Relaxed structures: Cd2Zn2S3Se

The amount of P in Cd2Zn2S3Se was varied, by putting it in place of one S atom (next to 3 Cd and 1 Zn) in cells of 32 and 16 atoms. In each cell the atoms and the lattice relaxed.

P substituting for S (next to 3 Cd and 1 Zn) in Cd2Zn2S3Se (P3m1), 8.33% P, spin-polarized, relaxed in PBEsol (VASP):
{"group": "P3m1", "cell": {"a": 7.961, "c": 13.27}, "sites": [["Cd", "1a", 0, 0, 0.5092], ["Cd", "1c", "2/3", "1/3", 0.2428], ["Cd", "3d", 0.1628, 0.3255, 0.2491], ["Cd", "3d", 0.5016, 0.0031, 0.5103], ["P", "1a", 0, 0, 0.1709], ["S", "1a", 0, 0, 0.6997], ["S", "1c", "2/3", "1/3", 0.4332], ["S", "3d", 0.004, 0.502, 0.1744], ["S", "3d", 0.1677, 0.3354, 0.438], ["S", "3d", 0.5007, 0.0013, 0.7001], ["Se", "1c", "2/3", "1/3", 0.938], ["Se", "3d", 0.1671, 0.3343, 0.9345], ["Zn", "1a", 0, 0, 0.9993], ["Zn", "1c", "2/3", "1/3", 0.7531], ["Zn", "3d", 0.0017, 0.5008, 0.9998], ["Zn", "3d", 0.1669, 0.3338, 0.7503]]}

P substituting for S (next to 3 Cd and 1 Zn) in Cd2Zn2S3Se (P3m1), 16.7% P, relaxed in PBEsol (VASP):
16
Lattice="3.9647 0 0 -1.9823 3.4335 0 0 0 26.6929" pbc="T T T"
P 1.982 1.145 2.281
Cd 0 0 3.358
S 0 0 5.873
Cd 1.982 1.145 6.864
S 1.982 1.145 9.384
Zn 0 0 10.068
Se 0 0 12.514
Zn 1.982 1.145 13.351
S 1.982 1.145 15.662
Cd 0 0 16.637
S 0 0 19.143
Cd 1.982 1.145 20.127
S 1.982 1.145 22.644
Zn 0 0 23.33
Se 0 0 25.771
Zn 1.982 1.145 26.662
